Relaxed structures: Al2Cu

In Al2Cu, every Al atom was replaced by In or Sn. Each began in the structure of Al2Cu, and the atoms and the lattice relaxed within its symmetry.

In2Cu (I4/mmm), unstable to distortion according to a learned potential, relaxed in PBE (VASP):
{"group": "I4/mmm", "cell": {"a": 3.165, "c": 12.626}, "sites": [["Cu", "2a", 0, 0, 0], ["In", "4e", 0, 0, 0.3573]]}

Sn2Cu (I4/mmm), unstable to distortion according to a learned potential, relaxed in PBE (VASP):
{"group": "I4/mmm", "cell": {"a": 3.214, "c": 12.853}, "sites": [["Cu", "2a", 0, 0, 0], ["Sn", "4e", 0, 0, 0.3614]]}
